Relaxed structures: TiN

In TiN, a fraction x of the Ti atoms was replaced by Hf. Every composition used one cell of 6 atoms with 3 of these sites, and the atoms and the lattice relaxed.

Hf2TiN3 (R32), relaxed in PBEsol (Quantum ESPRESSO):
{"group": "R32", "cell": {"a": 5.217, "c": 8.433}, "sites": [["Hf", "6c", 0, 0, 0.1715], ["N", "9d", 0, 0.3374, 0], ["Ti", "3b", 0, 0, 0.5]]}
